Relaxed structures: Cd3SSe2

In Cd3SSe2, a fraction x of the S atoms was replaced by Te. Every composition used one cell of 12 atoms with 2 of these sites, and the atoms and the lattice relaxed.

Cd3TeSe2 (Cm), relaxed in PBEsol (VASP):
{"group": "Cm", "cell": {"a": 22.843, "b": 4.405, "c": 7.195, "beta": 90.02}, "sites": [["Cd", "2a", 0.0543, 0.5, 0.4816], ["Cd", "2a", 0.1114, 0, 0.0111], ["Cd", "2a", 0.2229, 0, 0.4813], ["Cd", "2a", 0.2836, 0.5, 0.0103], ["Cd", "2a", 0.389, 0.5, 0.507], ["Cd", "2a", 0.4389, 0, 0.0114], ["Se", "2a", 0.111, 0, 0.3764], ["Se", "2a", 0.2797, 0.5, 0.3768], ["Se", "2a", 0.3903, 0.5, 0.877], ["Se", "2a", 0.4419, 0, 0.3799], ["Te", "2a", 0.0524, 0.5, 0.8714], ["Te", "2a", 0.2245, 0, 0.871]]}
